Trigonal In3Ga2N2As3 from first principles

In3Ga2N2As3 was modelled from In3Ga2P2As3 (R3m; itself made from InAs by substitution) by replacing P by N.

VASP relaxed the cell in PBE, with PBE PAW potentials (N, Ga_d, As, In_d), a 520 eV cutoff, Gaussian smearing of 0.1 eV. A copy was also relaxed with the machine-learned potential SevenNet-0.

Computing times, on virtual CPUs of a shared server
Method | k-points | One run
PBE (VASP) | 8×8×8 | 3.5 min on 4 CPUs
r2SCAN+D3(BJ) (VASP) | 8×8×8 | 14 min on 6 CPUs
SevenNet-0 | n/a | under 1 s on 1 CPU
One run is the wall time to compute the 10-atom cell from scratch, at fixed geometry with those k-points, plus any analysis of its bands, orbitals and charges, which differs between methods.

A machine-learned potential finds that this structure, once disturbed, distorts and gains at least 69 meV per atom. The density of states is a broadened average over interpolated bands, and can be 20% or more from the value at the Fermi level itself.

The crystal is trigonal (R3m). Its primitive cell in POSCAR format:
In3Ga2N2As3
1.0
-1.9556 3.3872 0
1.9556 3.3872 0
-1.9556 -1.1291 -16.4119
N Ga As In
2 2 3 3
Direct
0.998 0.0041 0.0061
0.8006 0.3988 0.5982
0.1435 0.7129 0.5694
0.9581 0.0839 0.1258
0.3977 0.2047 0.807
0.1943 0.6115 0.4172
0.6058 0.7884 0.1826
0.3434 0.3132 0.9698
0.7565 0.4871 0.7306
0.5522 0.8955 0.3433

Property | PBE | SevenNet-0
Formation energy (eV/atom) | 0.073 | 0.062
Volume per atom (Å³) | 21.74 | 21.75
Density of states at E_F (states/eV per atom) | 0.16 | n/a

It has no band gap in PBE.

At 0 K, SevenNet-0 finds it unstable against strain. In PBE it is unstable against its elements.